Crystal record: YPt3B (P4mm)

YPt3B was built from LaPt3B (P4mm) by replacing La by Y.

r2SCAN: meta-GGA DFT, gave the structure
PBEsol: plane-wave DFT, relaxed for itself

Computing times, on virtual CPUs of a shared Intel Xeon server
Method | k-points | One run
r2SCAN | 10×10×8 | 2.4 min on 1 CPU
PBEsol | 10×10×8 | 92 s on 1 CPU
r2SCAN+D3(BJ)-ATM | 10×10×8 | 73 s on 1 CPU
HSE06 | 8×8×7 | 2 min on 4 CPUs
One run is the wall time to compute the 5-atom cell from scratch, at fixed geometry with those k-points, plus any analysis of its bands, orbitals and charges, which differs between methods.

The plasma energy is the unscreened one, from the bands' slopes on the Fermi surface, which was sampled on a fine grid of its own, and not on the k-mesh. It is not the plasmon's energy, which is shifted by transitions between bands. Among metals that have been measured, Drude fits to optical data mostly come within 10% of such values for simple and noble metals. They are up to about 40% lower for transition metals and their compounds, and lower still for strongly correlated ones. The mean over directions is a root mean square. Spin-orbit coupling can matter with Pt: in tests on metals with 5d elements, it lowered the plasma energy by 5% typically and 17% at most. The resistivity is only the part that phonons cause in a perfect, ordered crystal, by the Boltzmann equation with harmonic phonons and no thermal expansion. In tests, half of 74 compounds measured 1.1 to 2 times r2SCAN's value, or 1.2 to 2.1 times PBEsol's, in part from their defects. A quarter measured more, carbides often several times as much, and a few about a third less than was computed. Spin-orbit coupling is left out, and can matter with Pt: in tests with Ta, W, Re, Ir and Pt, leaving it out put the resistivity 4 to 36% low. The mean over directions is the inverse of the mean conductivity, and is near a polycrystal's value.

Method | Formation energy (eV/atom) | Volume per atom (Å³) | Resistivity from phonons at 300 K (mean over directions), in μΩ cm | Drude plasma energy (mean over directions), in eV
r2SCAN | −1.013 | 15.81 | 9.4 | 4.24
PBEsol | −0.933 | 15.51 | 9.9 | 4.19

It has no band gap in r2SCAN. It has none in HSE06 either.

At 0 K, r2SCAN finds no imaginary vibration in a supercell of 90 atoms.

The crystal is tetragonal (P4mm). Its primitive cell in POSCAR format:
YPt3B
1.0
3.9566 0 0
0 3.9566 0
0 0 5.0511
B Y Pt
1 1 3
Direct
0.5 0.5 0.7068
0 0 0.9889
0.5 0.5 0.1142
0.5 0 0.5135
0 0.5 0.5135